Relaxed structures: Hg2SiS4

One point defect at a time was put into Hg2SiS4: Si vacancy; S vacancy; S-on-Hg antisite (site 2 of 2). The perfect cell has 35 atoms. Its lattice was held, and the atoms relaxed.

Hg2SiS4 (I-4), relaxed in PBEsol:
{"group": "I-4", "cell": {"a": 5.392, "c": 10.811}, "sites": [["Hg", "2a", 0, 0, 0], ["Hg", "2c", 0, 0.5, 0.25], ["S", "8g", 0.1856, 0.2478, 0.6246], ["Si", "2b", 0, 0, 0.5]]}

A neutral Si vacancy in Hg2SiS4 (I-4), 35-atom cell, relaxed in PBEsol:
34
Lattice="-8.0875 -2.6958 -5.4053 8.0875 2.6958 -5.4053 2.6958 -8.0875 -5.4053" pbc="T T T"
Hg 2.693 -8.043 -16.096
Hg 0.21 -7.963 -12.873
S 1.835 -4.131 -12.058
S 3.734 -7.018 -12.004
Si -2.67 -8.042 -10.885
Si 2.743 -2.679 -10.786
Hg 5.467 -5.293 -10.517
Hg -0.134 -5.307 -10.112
S 1.326 -7.085 -9.735
S -1.23 -9.001 -9.596
S -4.06 -7.077 -9.566
S 1.432 -1.648 -9.451
S 3.997 -3.665 -9.356
S 9.389 -3.735 -9.374
S -1.552 -3.554 -9.323
Hg 2.754 -5.781 -8.321
Hg 2.704 0.318 -8.261
Hg -2.81 -5.532 -8.045
Hg 7.946 -0.39 -7.523
S -0.733 -1.574 -7.015
S 1.056 -4.252 -6.818
S 6.376 -3.948 -6.763
S 4.414 -1.177 -6.833
S 4.42 -6.775 -6.725
S -1.028 -6.738 -6.688
S -4.355 -4.034 -6.739
S 6.4 1.368 -6.741
Hg 2.844 -2.823 -5.938
S 0.633 -0.73 -5.681
Hg -2.594 -2.675 -5.507
Si 5.286 0.112 -5.361
Si 0.036 -5.418 -5.347
S -1.271 -4.294 -4.065
S 4.058 1.066 -3.937

A neutral S vacancy in Hg2SiS4 (I-4), 35-atom cell, relaxed in PBEsol:
34
Lattice="-8.0875 -2.6958 -5.4053 8.0875 2.6958 -5.4053 2.6958 -8.0875 -5.4053" pbc="T T T"
Hg -0.119 -8.006 -13.576
S 3.756 -6.751 -12.317
S -1.647 -6.719 -12.061
S 1.781 -4.14 -12.112
Hg 5.421 -5.425 -10.924
Si -2.717 -8.079 -10.764
Si 2.751 -2.704 -10.823
Hg 0.123 -5.553 -10.592
S -4.131 -7.071 -9.582
S -1.292 -9.084 -9.49
S 4.103 -3.728 -9.518
S 9.408 -3.721 -9.519
S 1.421 -1.7 -9.485
S 1.673 -7.19 -9.41
S -1.332 -3.744 -9.434
Hg -2.748 -5.532 -8.244
Hg 2.902 -0.059 -8.159
Hg 2.79 -5.185 -7.898
Hg 7.928 -0.448 -7.813
S -1.03 -1.274 -6.9
S -0.966 -6.736 -6.813
S 4.434 -6.733 -6.757
S -4.363 -4.102 -6.812
S 1.023 -3.966 -6.693
S 6.404 1.232 -6.749
S 4.21 -1.46 -6.51
Hg -2.694 -2.63 -5.562
Si 0.09 -0.015 -5.574
Si 0.027 -5.382 -5.481
Hg -8.058 -2.715 -5.417
Si 5.379 -0.081 -5.364
Hg 1.916 -1.691 -5.122
S -1.372 -4.375 -4.179
S 4.031 0.976 -4.065

A neutral S-on-Hg antisite (site 2 of 2) in Hg2SiS4 (I-4), 35-atom cell, relaxed in PBEsol:
35
Lattice="-8.0875 -2.6958 -5.4053 8.0875 2.6958 -5.4053 2.6958 -8.0875 -5.4053" pbc="T T T"
Hg -0.205 -7.95 -13.618
S 3.753 -6.747 -12.123
S -1.721 -6.705 -12.007
S 1.782 -4.067 -11.967
Si 2.585 -8.051 -10.911
Hg -0.007 -5.236 -10.768
Si -2.697 -8.089 -10.695
Hg 5.389 -5.396 -10.691
Si 2.727 -2.769 -10.652
Hg 0.01 -0.152 -10.746
S -1.307 -9.057 -9.388
S -4.078 -7.13 -9.372
S 1.379 -7.117 -9.439
S 9.402 -3.661 -9.428
S -1.412 -3.679 -9.302
S 4.193 -3.616 -9.303
S 1.417 -1.722 -9.305
Hg 2.888 -5.52 -8.214
Hg 2.771 0.002 -8.06
Hg -2.76 -5.399 -8.049
S 1.103 -4.157 -6.892
S -1.103 -1.229 -6.905
S -1.052 -6.74 -6.713
S -4.502 -4.124 -6.713
S 4.482 -1.273 -6.686
S 4.403 -6.771 -6.601
S 6.292 1.382 -6.532
Hg 2.931 -2.918 -5.68
Hg -2.948 -2.472 -5.73
Si 0.111 -5.431 -5.501
Si 5.353 0.067 -5.226
S -1.22 -4.063 -4.409
S 1.178 -1.345 -4.371
S 3.886 0.918 -3.883
S -0.082 -2.66 -3.369
